Relaxed structures: ZnTlGaO4

Films of ZnTlGaO4 with (11-20) faces were cut to different thicknesses. Each has the bulk's composition, and bare surfaces. The in-plane lattice was held at the bulk's, and all atoms relaxed.

The (11-20) surface of ZnTlGaO4 (R3m), 5.1 Å film, relaxed in PBEsol (Quantum ESPRESSO):
21
Lattice="8.8665 -0.0013 0 -1.2903 5.7166 0 0 0 16.385" pbc="T T F"
O 0.96 1.403 6.251
O 4.615 1.926 6.526
Tl -0.51 2.858 6.461
O 6.799 4.222 6.471
O 2.611 3.773 6.588
Ga 2.739 1.928 6.682
Zn 4.873 3.839 6.725
O 2.801 0.74 8.192
Zn 5.51 1.245 8.192
O 7.502 1.544 8.192
O 0.305 4.117 8.192
Ga 2.238 4.66 8.192
O 4.309 5.02 8.192
Tl -1.235 5.647 8.192
Ga 2.739 1.928 9.703
Zn 4.873 3.839 9.66
O 2.611 3.773 9.797
O 4.615 1.926 9.859
Tl -0.51 2.858 9.924
O 6.799 4.222 9.914
O 0.96 1.403 10.134

The (11-20) surface of ZnTlGaO4 (R3m), 6.8 Å film, relaxed in PBEsol (Quantum ESPRESSO):
28
Lattice="8.8665 -0.0013 0 -1.2903 5.7166 0 0 0 18.0775" pbc="T T F"
O 0.991 1.386 6.296
O 4.621 1.931 6.451
Tl -0.509 2.871 6.495
O 6.758 4.235 6.475
O 2.622 3.741 6.607
Ga 2.766 1.898 6.721
Zn 4.855 3.83 6.844
Zn 5.516 1.222 8.055
O 7.463 1.57 8.116
Tl -1.238 5.69 8.059
O 0.278 4.138 8.181
Ga 2.206 4.617 8.176
O 2.982 0.754 8.259
O 4.209 4.982 8.326
O 4.855 2.124 9.751
O 2.337 3.612 9.818
O 0.923 1.28 9.897
Ga 2.851 1.759 9.901
Tl -0.592 2.832 10.018
Zn 4.871 4.08 10.023
O 6.818 4.429 9.961
Zn 5.5 0.971 11.234
Ga 2.121 4.757 11.356
O 3.267 0.883 11.47
Tl 0.136 0.013 11.583
O 7.403 1.377 11.602
O 3.976 4.79 11.627
O 0.346 4.245 11.781

The (11-20) surface of ZnTlGaO4 (R3m), 8.5 Å film, relaxed in PBEsol (Quantum ESPRESSO):
35
Lattice="8.8665 -0.0013 0 -1.2903 5.7166 0 0 0 19.77" pbc="T T F"
O 0.99 1.365 6.312
O 4.63 1.932 6.491
Tl -0.5 2.872 6.467
O 6.782 4.255 6.45
O 2.601 3.717 6.608
Ga 2.771 1.885 6.728
Zn 4.874 3.834 6.794
O 7.426 1.596 8.096
Tl -1.235 5.699 8.077
Zn 5.479 1.241 8.151
O 0.313 4.121 8.159
Ga 2.222 4.584 8.2
O 3.001 0.73 8.265
O 4.204 4.987 8.253
O 0.889 1.253 9.885
Ga 2.808 1.71 9.885
O 4.78 2.085 9.885
Tl -0.603 2.851 9.885
O 2.444 3.619 9.885
Zn 4.883 4.092 9.885
O 6.808 4.485 9.885
O 3.001 0.73 11.505
O 4.204 4.987 11.517
Zn 5.479 1.241 11.619
O 0.313 4.121 11.611
Ga 2.222 4.584 11.57
O 7.426 1.596 11.674
Tl -1.235 5.699 11.693
Ga 2.771 1.885 13.042
Zn 4.874 3.834 12.976
O 2.601 3.717 13.162
O 4.63 1.932 13.279
Tl -0.5 2.872 13.303
O 6.782 4.255 13.32
O 0.99 1.365 13.458
